Computed properties of LuLiSn2 (P4/nmm)

This crystal was built from LuZnSn2 (P4/nmm) by replacing Zn by Li.

We optimised the atoms and lattice with plane-wave r2SCAN in our DFT code, keeping the symmetry. For comparison we relaxed it with the hybrid HSE06 (our DFT code), PBEsol (our DFT code) and the machine-learned potential PET-OMAD-S.

Computing times, on virtual CPUs of a shared AMD EPYC server
Method | k-points | One run
r2SCAN (our DFT code) | 8×8×4 | 61 s on 1 CPU
PBEsol (our DFT code) | 8×8×4 | 36 s on 1 CPU
MS-PBEl (VASP) | 8×8×4 | not given
r2SCAN+D3(BJ) (VASP) | 8×8×4 | not given
HSE06 (our DFT code) | 7×7×3 | 41 s on 4 CPUs
PET-OMAD-S | n/a | under 1 s on 1 CPU
One run is the wall time to compute the 8-atom cell from scratch, at fixed geometry with those k-points, plus any analysis of its bands, orbitals and charges, which differs between methods.

r2SCAN: This metal's shear constants change too much with the k-mesh or smearing to give. HSE06 tends to make a metal's bands too wide and its moments too large, so a GGA is often nearer to measurement. The density of states is a broadened average over interpolated bands, and can be 20% or more from the value at the Fermi level itself.

The crystal is tetragonal (P4/nmm). Its primitive cell in extended XYZ format, in Å:
8
Lattice="4.329 0 0 0 4.329 0 0 0 9.6991" pbc="T T T"
Li 0 0 0
Li 2.164 2.164 0
Sn 0 0 4.85
Sn 2.164 2.164 4.85
Sn 2.164 0 7.952
Sn 0 2.164 1.747
Lu 2.164 0 2.427
Lu 0 2.164 7.272

At 0 K, PBEsol finds no imaginary vibration at the zone centre.

Formation energy (eV/atom): r2SCAN gives −0.435, HSE06 gives −0.445, PBEsol gives −0.467, PET-OMAD-S gives −0.476
Volume per atom (Å³): r2SCAN gives 22.72, HSE06 gives 22.83, PBEsol gives 21.98, PET-OMAD-S gives 22.22
Bulk modulus (GPa): r2SCAN gives 53, HSE06 gives 52, PBEsol gives 54, PET-OMAD-S gives 52
Density of states at E_F (states/eV per atom): r2SCAN gives 0.49, HSE06 gives 0.44, PBEsol gives 0.49
Shear modulus (GPa): HSE06 gives 34, PET-OMAD-S gives 27
Debye temperature from elasticity (K): HSE06 gives 244, PET-OMAD-S gives 220
Highest phonon at Γ (cm⁻¹): HSE06 gives 379, PBEsol gives 381, PET-OMAD-S gives 366

It has no band gap in r2SCAN, and the states at the Fermi level are mainly Sn p and Lu d. It has none in HSE06 either.